Relaxed structures: Co3PdFe3

In Co3PdFe3, every Co atom was replaced by Mn, Ir or Pt. Each began in the structure of Co3PdFe3, and the atoms and the lattice relaxed within its symmetry.

Pt3PdFe3 (R3), held on the lattice of Co3PdFe3, spin-polarized, relaxed in PBEsol (Quantum ESPRESSO):
{"group": "R3", "cell": {"a": 6.695, "c": 6.226}, "sites": [["Fe", "9b", 0.1442, 0.4303, 0.0011], ["Pd", "3a", 0, 0, 0.016], ["Pt", "9b", 0.0495, 0.8081, 0.6602]]}
